Relaxed structures: ScRuCoP2

Films of ScRuCoP2 with (100) faces were cut to different thicknesses. Each has the bulk's composition, and bare surfaces. The in-plane lattice was held at the bulk's, and all atoms relaxed.

ScRuCoP2 (I-4m2), relaxed in PBEsol:
{"group": "I-4m2", "cell": {"a": 3.78, "c": 9.386}, "sites": [["Co", "2c", 0, 0.5, 0.25], ["P", "4e", 0, 0, 0.3821], ["Ru", "2d", 0, 0.5, 0.75], ["Sc", "2a", 0, 0, 0]]}

ScRuCoP2 (I-4m2), relaxed in r2SCAN+rVV10:
{"group": "I-4m2", "cell": {"a": 3.789, "c": 9.403}, "sites": [["Co", "2c", 0, 0.5, 0.25], ["P", "4e", 0, 0, 0.3821], ["Ru", "2d", 0, 0.5, 0.75], ["Sc", "2a", 0, 0, 0]]}

The (100) surface of ScRuCoP2 (I-4m2), 3.8 Å film, relaxed in r2SCAN:
10
Lattice="9.4208 0 0 0 3.7976 0 0 0 14.8902" pbc="T T F"
P 1.042 1.899 5.958
Ru 2.258 0 6.057
P 8.017 1.899 6.747
Sc 5.1 1.899 7.067
Co 7.134 0 7.158
Co 2.424 1.899 7.733
Sc 0.389 0 7.823
P 3.307 0 8.143
Ru 6.968 1.899 8.833
P 5.753 0 8.932

The (100) surface of ScRuCoP2 (I-4m2), 3.8 Å film, relaxed in PBEsol:
10
Lattice="9.3857 0 0 0 3.7795 0 0 0 14.8902" pbc="T T F"
P 1.046 1.89 6.02
Ru 2.267 0 6.121
P 8.008 1.89 6.695
Sc 5.039 1.89 7.049
Co 7.104 0 7.079
Sc 0.346 0 7.842
Co 2.411 1.89 7.811
P 3.315 0 8.195
Ru 6.96 1.89 8.769
P 5.739 0 8.87

The (100) surface of ScRuCoP2 (I-4m2), 3.8 Å film, relaxed in r2SCAN+rVV10:
10
Lattice="9.403 0 0 0 3.7897 0 0 0 14.8902" pbc="T T F"
P 1.028 1.895 5.974
Ru 2.252 0 6.075
P 8.013 1.895 6.733
Sc 5.095 1.895 7.035
Co 7.12 0 7.143
Co 2.418 1.895 7.747
Sc 0.393 0 7.855
P 3.311 0 8.157
Ru 6.954 1.895 8.815
P 5.729 0 8.916

The (100) surface of ScRuCoP2 (I-4m2), 5.7 Å film, relaxed in r2SCAN:
15
Lattice="9.4208 0 0 0 3.7976 0 0 0 16.7804" pbc="T T F"
P 8.208 1.899 6.296
P 1.062 1.899 6.416
Ru 2.298 0 6.527
Co 7.211 0 6.616
Sc 4.726 1.899 6.767
Sc 0.049 0 8.39
P 3.516 0 8.39
P 5.955 0 8.39
Co 2.263 1.899 8.39
Ru 7.151 1.899 8.39
Sc 4.726 1.899 10.013
Co 7.211 0 10.164
Ru 2.298 0 10.254
P 1.062 1.899 10.365
P 8.208 1.899 10.485

The (100) surface of ScRuCoP2 (I-4m2), 5.7 Å film, relaxed in PBEsol:
15
Lattice="9.3857 0 0 0 3.7795 0 0 0 16.7804" pbc="T T F"
P 8.179 1.89 6.302
P 1.061 1.89 6.427
Ru 2.29 0 6.529
Co 7.178 0 6.62
Sc 4.707 1.89 6.778
Sc 0.05 0 8.39
P 3.506 0 8.39
P 5.914 0 8.39
Co 2.271 1.89 8.39
Ru 7.129 1.89 8.39
Sc 4.707 1.89 10.003
Co 7.178 0 10.16
Ru 2.29 0 10.252
P 1.061 1.89 10.354
P 8.179 1.89 10.478

The (100) surface of ScRuCoP2 (I-4m2), 5.7 Å film, relaxed in r2SCAN+rVV10:
15
Lattice="9.403 0 0 0 3.7897 0 0 0 16.7804" pbc="T T F"
P 8.191 1.895 6.295
P 1.059 1.895 6.419
Ru 2.297 0 6.528
Co 7.191 0 6.617
Sc 4.722 1.895 6.762
Sc 0.047 0 8.39
P 3.514 0 8.39
P 5.939 0 8.39
Co 2.26 1.895 8.39
Ru 7.141 1.895 8.39
Sc 4.722 1.895 10.019
Co 7.191 0 10.164
Ru 2.297 0 10.252
P 1.059 1.895 10.362
P 8.191 1.895 10.485

The (100) surface of ScRuCoP2 (I-4m2), 7.6 Å film, relaxed in r2SCAN:
20
Lattice="9.4208 0 0 0 3.7976 0 0 0 18.6707" pbc="T T F"
P 1.03 1.899 6.332
Ru 2.238 0 6.399
P 8.09 1.899 6.368
Co 7.157 0 6.735
Sc 4.931 1.899 6.712
P 3.576 0 8.185
Co 2.343 1.899 8.248
Sc 0.016 0 8.282
P 5.891 0 8.5
Ru 7.122 1.899 8.538
Ru 2.411 0 10.133
P 1.181 1.899 10.171
Co 7.054 0 10.423
Sc 4.726 1.899 10.389
P 8.286 1.899 10.486
Co 2.446 1.899 11.935
Sc 0.221 0 11.959
P 3.379 0 12.303
P 5.741 0 12.339
Ru 6.949 1.899 12.272

The (100) surface of ScRuCoP2 (I-4m2), 7.6 Å film, relaxed in PBEsol:
20
Lattice="9.3857 0 0 0 3.7795 0 0 0 18.6707" pbc="T T F"
Ru 2.241 0 6.424
P 1.029 1.89 6.366
P 8.084 1.89 6.373
Co 7.134 0 6.727
Sc 4.867 1.89 6.744
P 3.565 0 8.214
Sc 0.019 0 8.305
Co 2.333 1.89 8.273
P 5.861 0 8.49
Ru 7.101 1.89 8.519
Ru 2.408 0 10.152
P 1.168 1.89 10.181
Co 7.026 0 10.398
Sc 4.712 1.89 10.365
P 8.258 1.89 10.457
Sc 0.174 0 11.927
Co 2.441 1.89 11.944
Ru 6.934 1.89 12.247
P 3.391 0 12.297
P 5.722 0 12.305

The (100) surface of ScRuCoP2 (I-4m2), 7.6 Å film, relaxed in r2SCAN+rVV10:
20
Lattice="9.403 0 0 0 3.7897 0 0 0 18.6707" pbc="T T F"
P 1.028 1.895 6.34
Ru 2.242 0 6.408
P 8.079 1.895 6.369
Co 7.141 0 6.734
Sc 4.915 1.895 6.706
P 3.573 0 8.195
Sc 0.014 0 8.293
Co 2.336 1.895 8.255
P 5.876 0 8.497
Ru 7.11 1.895 8.534
Ru 2.408 0 10.137
P 1.175 1.895 10.173
Co 7.038 0 10.416
Sc 4.715 1.895 10.377
P 8.275 1.895 10.476
Co 2.439 1.895 11.937
Sc 0.214 0 11.964
P 3.377 0 12.302
P 5.73 0 12.33
Ru 6.943 1.895 12.263
